Relaxed structures: RbKHgTe

In RbKHgTe, every K atom was replaced by Li or Cs. Each began in the structure of RbKHgTe, and the atoms and the lattice relaxed within its symmetry.

RbKHgTe (F-43m), relaxed in rMS-RPBEl (VASP):
{"group": "F-43m", "cell": {"a": 8.798}, "sites": [["Hg", "4c", 0.25, 0.25, 0.25], ["K", "4b", 0, 0, 0.5], ["Rb", "4a", 0, 0, 0], ["Te", "4d", 0.25, 0.25, 0.75]]}

RbKHgTe (F-43m), relaxed in AM05 (SIESTA):
{"group": "F-43m", "cell": {"a": 8.352}, "sites": [["Hg", "4c", 0.25, 0.25, 0.25], ["K", "4b", 0, 0, 0.5], ["Rb", "4a", 0, 0, 0], ["Te", "4d", 0.25, 0.25, 0.75]]}

RbLiHgTe (F-43m), unstable to distortion according to a learned potential, relaxed in rMS-RPBEl (VASP):
{"group": "F-43m", "cell": {"a": 8.212}, "sites": [["Hg", "4c", 0.25, 0.25, 0.25], ["Li", "4b", 0, 0, 0.5], ["Rb", "4a", 0, 0, 0], ["Te", "4d", 0.25, 0.25, 0.75]]}

RbLiHgTe (F-43m), unstable to distortion according to a learned potential, relaxed in r2SCAN+D3(BJ) (VASP):
{"group": "F-43m", "cell": {"a": 7.947}, "sites": [["Hg", "4c", 0.25, 0.25, 0.25], ["Li", "4b", 0, 0, 0.5], ["Rb", "4a", 0, 0, 0], ["Te", "4d", 0.25, 0.25, 0.75]]}

RbLiHgTe (F-43m), unstable to distortion according to a learned potential, relaxed in AM05 (SIESTA):
{"group": "F-43m", "cell": {"a": 7.885}, "sites": [["Hg", "4c", 0.25, 0.25, 0.25], ["Li", "4b", 0, 0, 0.5], ["Rb", "4a", 0, 0, 0], ["Te", "4d", 0.25, 0.25, 0.75]]}

RbCsHgTe (F-43m), relaxed in rMS-RPBEl (VASP):
{"group": "F-43m", "cell": {"a": 9.188}, "sites": [["Cs", "4b", 0, 0, 0.5], ["Hg", "4c", 0.25, 0.25, 0.25], ["Rb", "4a", 0, 0, 0], ["Te", "4d", 0.25, 0.25, 0.75]]}

RbCsHgTe (F-43m), relaxed in r2SCAN+D3(BJ) (VASP):
{"group": "F-43m", "cell": {"a": 8.734}, "sites": [["Cs", "4b", 0, 0, 0.5], ["Hg", "4c", 0.25, 0.25, 0.25], ["Rb", "4a", 0, 0, 0], ["Te", "4d", 0.25, 0.25, 0.75]]}

RbCsHgTe (F-43m), relaxed in AM05 (SIESTA):
{"group": "F-43m", "cell": {"a": 8.671}, "sites": [["Cs", "4b", 0, 0, 0.5], ["Hg", "4c", 0.25, 0.25, 0.25], ["Rb", "4a", 0, 0, 0], ["Te", "4d", 0.25, 0.25, 0.75]]}
